Tetragonal Na2Mg2PSb from first principles

The starting structure is a calculated one from the Open Quantum Materials Database.

r2SCAN: meta-GGA DFT (VASP), gave the structure
G0W0@r2SCAN: many-body GW (VASP), at the r2SCAN geometry
PBEsol: plane-wave DFT (VASP), relaxed for itself

Computing times, on virtual CPUs of a shared Intel Xeon server
Method | k-points | One run
r2SCAN (VASP) | 6×6×4 | not given
PBEsol (VASP) | 6×6×4 | not given
TPSS (VASP) | 6×6×4 | not given
TASK (GPAW) | 6×6×4 | 2.4 min on 2 CPUs
M06 (VASP) | 3×3×2 | not given
HSE06 (VASP) | 3×3×2 | not given
G0W0@r2SCAN (VASP) | 3×3×2 | not given
evGW0@r2SCAN (VASP) | 3×3×2 | not given
One run is the wall time to compute the 6-atom cell from scratch, at fixed geometry with those k-points, plus any analysis of its bands, orbitals and charges, which differs between methods.

The G0W0@r2SCAN gap is rough, as its basis and k-mesh aren't fully converged. Spin-orbit coupling is left out of the properties listed below, though the crystal holds Sb. The formation energy's elemental references include orthorhombic P.

Property | r2SCAN | G0W0@r2SCAN | PBEsol
Band gap (eV) | 1.33 | 1.87 | 0.79
Formation energy (eV/atom) | −0.680 | n/a | −0.533
Volume per atom (Å³) | 24.20 | n/a | 24.04
Bulk modulus (GPa) | n/a | n/a | 33
Harmonic-mean electron mass (m_e) | 0.291 | n/a | 0.204

In r2SCAN the gap is nearly direct; the valence edge is mainly Sb p. The self-consistent evGW0@r2SCAN in the program VASP gives a band gap of 1.93 eV. TASK in the program GPAW disagrees on the harmonic-mean electron mass, giving 0.459 m_e. M06 typically makes a semiconductor's gap 0.5 eV too wide. The hybrid M06 in the program VASP disagrees on the band gap, giving 2.53 eV.

At 0 K, PBEsol finds no imaginary vibration at the zone centre.

The crystal is tetragonal (P4mm). Its primitive cell in fractional coordinates:
a, b, c = 4.465, 4.465, 7.283 Å; α, β, γ = 90°, 90°, 90°
Na 0 0 0.0014
Na 0.5 0.5 0.2693
Mg 0.5 0 0.6628
Mg 0 0.5 0.6628
P 0.5 0.5 0.8567
Sb 0 0 0.4217